Relaxed structures: WMoS3Se

Biaxial strain was applied to WMoS3Se in the (0001) plane. Positive strain is tensile. The atoms and the rest of the lattice relaxed, so that the only stress is the imposed one.

WMoS3Se (P3m1), -1.2% biaxial strain in the (0001) plane, relaxed in r2SCAN+D3(BJ) (VASP):
{"group": "P3m1", "cell": {"a": 3.161, "c": 12.596}, "sites": [["Mo", "1c", "2/3", "1/3", 0.2575], ["S", "1b", "1/3", "2/3", 0.3801], ["S", "1c", "2/3", "1/3", 0.6229], ["S", "1c", "2/3", "1/3", 0.8713], ["Se", "1b", "1/3", "2/3", 0.121], ["W", "1b", "1/3", "2/3", 0.7471]]}

WMoS3Se (P3m1), -1.2% biaxial strain in the (0001) plane, relaxed in PBE+D3(BJ) (GPAW):
{"group": "P3m1", "cell": {"a": 3.142, "c": 12.316}, "sites": [["Mo", "1c", "2/3", "1/3", 0.2575], ["S", "1b", "1/3", "2/3", 0.3838], ["S", "1c", "2/3", "1/3", 0.619], ["S", "1c", "2/3", "1/3", 0.8756], ["Se", "1b", "1/3", "2/3", 0.1166], ["W", "1b", "1/3", "2/3", 0.7474]]}

WMoS3Se (P3m1), +1.2% biaxial strain in the (0001) plane, relaxed in r2SCAN+D3(BJ) (VASP):
{"group": "P3m1", "cell": {"a": 3.238, "c": 12.479}, "sites": [["Mo", "1c", "2/3", "1/3", 0.2575], ["S", "1b", "1/3", "2/3", 0.3792], ["S", "1c", "2/3", "1/3", 0.6238], ["S", "1c", "2/3", "1/3", 0.8704], ["Se", "1b", "1/3", "2/3", 0.122], ["W", "1b", "1/3", "2/3", 0.7472]]}

WMoS3Se (P3m1), +1.2% biaxial strain in the (0001) plane, relaxed in PBE+D3(BJ) (GPAW):
{"group": "P3m1", "cell": {"a": 3.218, "c": 12.212}, "sites": [["Mo", "1c", "2/3", "1/3", 0.2575], ["S", "1b", "1/3", "2/3", 0.3826], ["S", "1c", "2/3", "1/3", 0.6202], ["S", "1c", "2/3", "1/3", 0.8746], ["Se", "1b", "1/3", "2/3", 0.1177], ["W", "1b", "1/3", "2/3", 0.7474]]}

WMoS3Se (P3m1), +2.4% biaxial strain in the (0001) plane, relaxed in r2SCAN+D3(BJ) (VASP):
{"group": "P3m1", "cell": {"a": 3.276, "c": 12.423}, "sites": [["Mo", "1c", "2/3", "1/3", 0.2575], ["S", "1b", "1/3", "2/3", 0.3787], ["S", "1c", "2/3", "1/3", 0.6243], ["S", "1c", "2/3", "1/3", 0.87], ["Se", "1b", "1/3", "2/3", 0.1224], ["W", "1b", "1/3", "2/3", 0.7472]]}

WMoS3Se (P3m1), +2.4% biaxial strain in the (0001) plane, relaxed in PBE+D3(BJ) (GPAW):
{"group": "P3m1", "cell": {"a": 3.256, "c": 12.164}, "sites": [["Mo", "1c", "2/3", "1/3", 0.2574], ["S", "1b", "1/3", "2/3", 0.3821], ["S", "1c", "2/3", "1/3", 0.6208], ["S", "1c", "2/3", "1/3", 0.874], ["Se", "1b", "1/3", "2/3", 0.1182], ["W", "1b", "1/3", "2/3", 0.7475]]}

WMoS3Se (P3m1), +2.4% biaxial strain in the (0001) plane, other dimensions held, relaxed in r2SCAN+D3(BJ) (VASP):
{"group": "P3m1", "cell": {"a": 3.276, "c": 12.536}, "sites": [["Mo", "1c", "2/3", "1/3", 0.2573], ["S", "1b", "1/3", "2/3", 0.3775], ["S", "1c", "2/3", "1/3", 0.6254], ["S", "1c", "2/3", "1/3", 0.8691], ["Se", "1b", "1/3", "2/3", 0.1233], ["W", "1b", "1/3", "2/3", 0.7473]]}

WMoS3Se (P3m1), +2.4% biaxial strain in the (0001) plane, other dimensions held, relaxed in PBE+D3(BJ) (GPAW):
{"group": "P3m1", "cell": {"a": 3.256, "c": 12.262}, "sites": [["Mo", "1c", "2/3", "1/3", 0.2574], ["S", "1b", "1/3", "2/3", 0.3811], ["S", "1c", "2/3", "1/3", 0.6217], ["S", "1c", "2/3", "1/3", 0.8731], ["Se", "1b", "1/3", "2/3", 0.1192], ["W", "1b", "1/3", "2/3", 0.7475]]}
